Crystal record: La2Pd2SiAs (P-6m2)

La2Pd2SiAs was modelled from La2Pd2GeAs (P-6m2) by replacing Ge by Si.

Method
The geometry is from r2SCAN (our DFT code, 500 eV cutoff) under symmetry constraints. Values from PBEsol (our DFT code) follow a separate relaxation.

Computing times, on virtual CPUs of a shared AMD EPYC server
Method | k-points | One run
r2SCAN (our DFT code) | 10×10×5 | 50 s on 1 CPU
PBEsol (our DFT code) | 10×10×5 | 27 s on 1 CPU
LAK (VASP) | 10×10×5 | not given
HSE06 (our DFT code) | 8×8×4 | 1.7 min on 4 CPUs
One run is the wall time to compute the 6-atom cell from scratch, at fixed geometry with those k-points, plus any analysis of its bands, orbitals and charges, which differs between methods.

The plasma energy is the unscreened one, from the bands' slopes on the Fermi surface, which was sampled on a fine grid of its own, and not on the k-mesh. It is not the plasmon's energy, which is shifted by transitions between bands. Among metals that have been measured, Drude fits to optical data mostly come within 10% of such values for simple and noble metals. They are up to about 40% lower for transition metals and their compounds, and lower still for strongly correlated ones. The mean over directions is a root mean square, and can be far from the value in any one direction: here the values in the basal plane and along c differ by a factor of up to 5.2. In so anisotropic a metal, the value for the direction that conducts least is rough, and can be off twofold or more. The resistivity is only the part that phonons cause in a perfect, ordered crystal, by the Boltzmann equation with harmonic phonons and no thermal expansion. In tests, half of 74 compounds measured 1.1 to 2 times r2SCAN's value, or 1.2 to 2.1 times PBEsol's, in part from their defects. A quarter measured more, carbides often several times as much, and a few about a third less than was computed. The mean over directions is the inverse of the mean conductivity, and is near a polycrystal's value.

Structure
The crystal is hexagonal (P-6m2). Its primitive cell in JSON:
{"lattice_angstrom": [[4.3253, 0.0, 0.0], [-2.1627, 3.7459, 0.0], [0.0, 0.0, 8.3558]], "species": ["Si", "As", "Pd", "Pd", "La", "La"], "fractional": [[0.3333, 0.6667, 0.5], [0.6667, 0.3333, 0.0], [0.3333, 0.6667, 0.0], [0.6667, 0.3333, 0.5], [0.0, 0.0, 0.2498], [0.0, 0.0, 0.7502]]}

Properties
Method | Formation energy (eV/atom) | Volume per atom (Å³) | Resistivity from phonons at 300 K (mean over directions), in μΩ cm | Drude plasma energy (mean over directions), in eV
r2SCAN | −1.189 | 22.56 | 42.9 | 3.12
PBEsol | −1.090 | 21.77 | 72.4 | 2.99

It has no band gap in r2SCAN. It has none in HSE06 either.

Stability
At 0 K, r2SCAN finds no imaginary vibration in a supercell of 192 atoms, though the machine-learned potential PET-OMAD-S finds it unstable, with imaginary vibration at the zone centre (down to 37i cm⁻¹).